Computed properties of GdFeGa2 (Cmmm)

GdFeGa2 was built from GdNiGa2 (Cmmm; itself made from LaNiGa2 by substitution) by replacing Ni by Fe.

VASP relaxed the cell in PBE, with PBE PAW potentials (Fe, Ga_d, Gd), a 500 eV cutoff, Gaussian smearing of 0.1 eV. A copy was also relaxed with the machine-learned potential PET-OMat-S.

Computing times, on virtual CPUs of a shared server
Method | k-points | One run
PBE (VASP) | 8×9×8 | 12 min on 16 CPUs
PET-OMat-S | n/a | under 1 s on 1 CPU
One run is the wall time to compute the 8-atom cell from scratch, at fixed geometry with those k-points, plus any analysis of its bands, orbitals and charges, which differs between methods.

The density of states is a broadened average over interpolated bands, and can be 20% or more from the value at the Fermi level itself. PBE: Without U the 4f levels lie too near the Fermi level. The spins were started parallel, and another order may lie lower.

Property | PBE | PET-OMat-S
Formation energy (eV/atom) | −0.406 | −0.412
Spin moment per atom (μB) | 2.20 | n/a
Volume per atom (Å³) | 19.08 | 19.21
Bulk modulus (GPa) | n/a | 73
Density of states at E_F (states/eV per atom) | 0.81 | n/a

It has no band gap in PBE, and the states at the Fermi level are mainly Fe d.

At 0 K, PET-OMat-S finds no imaginary vibration in a supercell of 32 atoms.

The crystal is orthorhombic (Cmmm). Its primitive cell in extended XYZ format, in Å:
8
Lattice="4.1688 0 0 0 0 4.1404 2.0844 -8.8428 0" pbc="T T T"
Fe 4.169 -7.566 2.07
Fe 2.084 -1.277 2.07
Ga 2.084 0 0
Ga 0 0 2.07
Ga 4.169 -5.15 2.07
Ga 2.084 -3.693 2.07
Gd 4.169 -2.511 0
Gd 2.084 -6.331 0